Relaxed structures: GeSb2Te4

Biaxial strain was applied to GeSb2Te4 in the (0001) plane. Positive strain is tensile. The atoms and the rest of the lattice relaxed, so that the only stress is the imposed one.

GeSb2Te4 (R3m), relaxed in vdW-DF3-opt2 (Quantum ESPRESSO):
{"group": "R3m", "cell": {"a": 4.245, "c": 42.472}, "sites": [["Ge", "3a", 0, 0, 0.0044], ["Sb", "3a", 0, 0, 0.2464], ["Sb", "3a", 0, 0, 0.4848], ["Te", "3a", 0, 0, 0.1105], ["Te", "3a", 0, 0, 0.3715], ["Te", "3a", 0, 0, 0.6213], ["Te", "3a", 0, 0, 0.8662]]}

GeSb2Te4 (R3m), -2% biaxial strain in the (0001) plane, relaxed in r2SCAN+rVV10 (our DFT code):
{"group": "R3m", "cell": {"a": 4.138, "c": 43.553}, "sites": [["Ge", "3a", 0, 0, 0.9961], ["Sb", "3a", 0, 0, 0.5144], ["Sb", "3a", 0, 0, 0.7537], ["Te", "3a", 0, 0, 0.1336], ["Te", "3a", 0, 0, 0.3794], ["Te", "3a", 0, 0, 0.6298], ["Te", "3a", 0, 0, 0.8879]]}

GeSb2Te4 (R3m), -2% biaxial strain in the (0001) plane, relaxed in rVV10 (our DFT code):
{"group": "R3m", "cell": {"a": 4.233, "c": 43.989}, "sites": [["Ge", "3a", 0, 0, 0.0057], ["Sb", "3a", 0, 0, 0.2458], ["Sb", "3a", 0, 0, 0.4844], ["Te", "3a", 0, 0, 0.1108], ["Te", "3a", 0, 0, 0.3724], ["Te", "3a", 0, 0, 0.6202], ["Te", "3a", 0, 0, 0.8658]]}

GeSb2Te4 (R3m), -2% biaxial strain in the (0001) plane, relaxed in rev-vdW-DF2 (VASP):
{"group": "R3m", "cell": {"a": 4.163, "c": 43.317}, "sites": [["Ge", "3a", 0, 0, 0.0045], ["Sb", "3a", 0, 0, 0.2463], ["Sb", "3a", 0, 0, 0.4847], ["Te", "3a", 0, 0, 0.1104], ["Te", "3a", 0, 0, 0.3718], ["Te", "3a", 0, 0, 0.6214], ["Te", "3a", 0, 0, 0.8661]]}

GeSb2Te4 (R3m), -1% biaxial strain in the (0001) plane, relaxed in r2SCAN+rVV10 (our DFT code):
{"group": "R3m", "cell": {"a": 4.18, "c": 43.214}, "sites": [["Ge", "3a", 0, 0, 0.9961], ["Sb", "3a", 0, 0, 0.5143], ["Sb", "3a", 0, 0, 0.7537], ["Te", "3a", 0, 0, 0.1336], ["Te", "3a", 0, 0, 0.3795], ["Te", "3a", 0, 0, 0.6299], ["Te", "3a", 0, 0, 0.8878]]}

GeSb2Te4 (R3m), -1% biaxial strain in the (0001) plane, relaxed in rVV10 (our DFT code):
{"group": "R3m", "cell": {"a": 4.276, "c": 43.6}, "sites": [["Ge", "3a", 0, 0, 0.9944], ["Sb", "3a", 0, 0, 0.5155], ["Sb", "3a", 0, 0, 0.7541], ["Te", "3a", 0, 0, 0.1341], ["Te", "3a", 0, 0, 0.3798], ["Te", "3a", 0, 0, 0.6277], ["Te", "3a", 0, 0, 0.8892]]}

GeSb2Te4 (R3m), -1% biaxial strain in the (0001) plane, relaxed in rev-vdW-DF2 (VASP):
{"group": "R3m", "cell": {"a": 4.205, "c": 42.957}, "sites": [["Ge", "3a", 0, 0, 0.9955], ["Sb", "3a", 0, 0, 0.5152], ["Sb", "3a", 0, 0, 0.7537], ["Te", "3a", 0, 0, 0.1339], ["Te", "3a", 0, 0, 0.3788], ["Te", "3a", 0, 0, 0.6284], ["Te", "3a", 0, 0, 0.8894]]}

GeSb2Te4 (R3m), +1% biaxial strain in the (0001) plane, relaxed in r2SCAN+rVV10 (our DFT code):
{"group": "R3m", "cell": {"a": 4.265, "c": 42.505}, "sites": [["Ge", "3a", 0, 0, 0.0039], ["Sb", "3a", 0, 0, 0.2463], ["Sb", "3a", 0, 0, 0.4858], ["Te", "3a", 0, 0, 0.1125], ["Te", "3a", 0, 0, 0.3699], ["Te", "3a", 0, 0, 0.6203], ["Te", "3a", 0, 0, 0.8665]]}

GeSb2Te4 (R3m), +1% biaxial strain in the (0001) plane, relaxed in rVV10 (our DFT code):
{"group": "R3m", "cell": {"a": 4.363, "c": 42.822}, "sites": [["Ge", "3a", 0, 0, 0.0055], ["Sb", "3a", 0, 0, 0.2459], ["Sb", "3a", 0, 0, 0.4845], ["Te", "3a", 0, 0, 0.111], ["Te", "3a", 0, 0, 0.372], ["Te", "3a", 0, 0, 0.6201], ["Te", "3a", 0, 0, 0.866]]}

GeSb2Te4 (R3m), +1% biaxial strain in the (0001) plane, relaxed in rev-vdW-DF2 (VASP):
{"group": "R3m", "cell": {"a": 4.29, "c": 42.23}, "sites": [["Ge", "3a", 0, 0, 0.9956], ["Sb", "3a", 0, 0, 0.515], ["Sb", "3a", 0, 0, 0.7537], ["Te", "3a", 0, 0, 0.1338], ["Te", "3a", 0, 0, 0.379], ["Te", "3a", 0, 0, 0.6286], ["Te", "3a", 0, 0, 0.8892]]}

GeSb2Te4 (R3m), +2% biaxial strain in the (0001) plane, relaxed in r2SCAN+rVV10 (our DFT code):
{"group": "R3m", "cell": {"a": 4.307, "c": 42.142}, "sites": [["Ge", "3a", 0, 0, 0.0039], ["Sb", "3a", 0, 0, 0.2462], ["Sb", "3a", 0, 0, 0.4858], ["Te", "3a", 0, 0, 0.1126], ["Te", "3a", 0, 0, 0.3699], ["Te", "3a", 0, 0, 0.6201], ["Te", "3a", 0, 0, 0.8665]]}

GeSb2Te4 (R3m), +2% biaxial strain in the (0001) plane, relaxed in rVV10 (our DFT code):
{"group": "R3m", "cell": {"a": 4.406, "c": 42.438}, "sites": [["Ge", "3a", 0, 0, 0.0055], ["Sb", "3a", 0, 0, 0.2459], ["Sb", "3a", 0, 0, 0.4845], ["Te", "3a", 0, 0, 0.1111], ["Te", "3a", 0, 0, 0.372], ["Te", "3a", 0, 0, 0.62], ["Te", "3a", 0, 0, 0.866]]}

GeSb2Te4 (R3m), +2% biaxial strain in the (0001) plane, relaxed in rev-vdW-DF2 (VASP):
{"group": "R3m", "cell": {"a": 4.332, "c": 41.853}, "sites": [["Ge", "3a", 0, 0, 0.0044], ["Sb", "3a", 0, 0, 0.2462], ["Sb", "3a", 0, 0, 0.485], ["Te", "3a", 0, 0, 0.1109], ["Te", "3a", 0, 0, 0.3714], ["Te", "3a", 0, 0, 0.6209], ["Te", "3a", 0, 0, 0.8662]]}

GeSb2Te4 (R3m), +2% biaxial strain in the (0001) plane, relaxed in vdW-DF3-opt2 (Quantum ESPRESSO):
{"group": "R3m", "cell": {"a": 4.331, "c": 41.743}, "sites": [["Ge", "3a", 0, 0, 0.0043], ["Sb", "3a", 0, 0, 0.2464], ["Sb", "3a", 0, 0, 0.4849], ["Te", "3a", 0, 0, 0.1108], ["Te", "3a", 0, 0, 0.3712], ["Te", "3a", 0, 0, 0.6211], ["Te", "3a", 0, 0, 0.8663]]}

GeSb2Te4 (R3m), +2% biaxial strain in the (0001) plane, relaxed in LDA (CP2K):
{"group": "R3m", "cell": {"a": 4.277, "c": 41.041}, "sites": [["Ge", "3a", 0, 0, 0.9959], ["Sb", "3a", 0, 0, 0.5152], ["Sb", "3a", 0, 0, 0.7534], ["Te", "3a", 0, 0, 0.1337], ["Te", "3a", 0, 0, 0.3782], ["Te", "3a", 0, 0, 0.6288], ["Te", "3a", 0, 0, 0.8897]]}

GeSb2Te4 (R3m), +2% biaxial strain in the (0001) plane, other dimensions held, relaxed in r2SCAN+rVV10 (our DFT code):
{"group": "R3m", "cell": {"a": 4.307, "c": 42.866}, "sites": [["Ge", "3a", 0, 0, 0.0036], ["Sb", "3a", 0, 0, 0.246], ["Sb", "3a", 0, 0, 0.4866], ["Te", "3a", 0, 0, 0.1139], ["Te", "3a", 0, 0, 0.369], ["Te", "3a", 0, 0, 0.6193], ["Te", "3a", 0, 0, 0.8667]]}

GeSb2Te4 (R3m), +2% biaxial strain in the (0001) plane, other dimensions held, relaxed in rVV10 (our DFT code):
{"group": "R3m", "cell": {"a": 4.406, "c": 43.219}, "sites": [["Ge", "3a", 0, 0, 0.0055], ["Sb", "3a", 0, 0, 0.2456], ["Sb", "3a", 0, 0, 0.4851], ["Te", "3a", 0, 0, 0.1122], ["Te", "3a", 0, 0, 0.3714], ["Te", "3a", 0, 0, 0.6192], ["Te", "3a", 0, 0, 0.8661]]}

GeSb2Te4 (R3m), +2% biaxial strain in the (0001) plane, other dimensions held, relaxed in rev-vdW-DF2 (VASP):
{"group": "R3m", "cell": {"a": 4.332, "c": 42.599}, "sites": [["Ge", "3a", 0, 0, 0.0042], ["Sb", "3a", 0, 0, 0.246], ["Sb", "3a", 0, 0, 0.4857], ["Te", "3a", 0, 0, 0.1122], ["Te", "3a", 0, 0, 0.3706], ["Te", "3a", 0, 0, 0.6201], ["Te", "3a", 0, 0, 0.8664]]}
